Orthorhombic LiCuZrS3 from first principles

LiCuZrS3 was modelled from KCuZrS3 (Cmcm) by replacing K by Li.

PBE: plane-wave DFT (Quantum ESPRESSO), gave the structure
PET-OMat-S: machine-learned potential, relaxed for itself
LDA: plane-wave DFT (GPAW), at the PBE geometry

Computing times, on virtual CPUs of a shared server
Method | k-points | One run
PBE (Quantum ESPRESSO) | 7×7×3 | 2.2 min on 8 CPUs
LDA (GPAW) | 7×7×3 | not given
PET-OMat-S | n/a | under 1 s on 1 CPU
One run is the wall time to compute the 12-atom cell from scratch, at fixed geometry with those k-points, plus any analysis of its bands, orbitals and charges, which differs between methods.

A machine-learned potential finds that this structure, once disturbed, distorts and gains at least 14 meV per atom. The formation energy's elemental references include the S8 molecule.

Band gap (eV): PBE gives 0.50, LDA gives 0.44
Formation energy (eV/atom): PBE gives −1.187, PET-OMat-S gives −1.189
Volume per atom (Å³): PBE gives 18.34, PET-OMat-S gives 18.18
Harmonic-mean electron mass (m_e): PBE gives 0.555, LDA gives 0.494

In PBE the gap is direct; the valence edge is mainly S p and Cu d; the conduction edge is mainly Zr d.

At 0 K, PET-OMat-S finds it unstable, with imaginary vibration at the zone centre (down to 38i cm⁻¹).

{"space_group": "Cmcm (No. 63)", "abc_angstrom": [3.652, 12.341, 9.768], "angles": [90, 90, 90], "sites": [["S", "4c", 0, 0.0917, 0.25], ["S", "8f", 0, 0.3628, 0.0661], ["Li", "4c", 0, 0.2415, 0.75], ["Cu", "4c", 0, 0.4757, 0.25], ["Zr", "4a", 0, 0, 0]]}

Li has 6 S at 2.75 to 2.87 Å.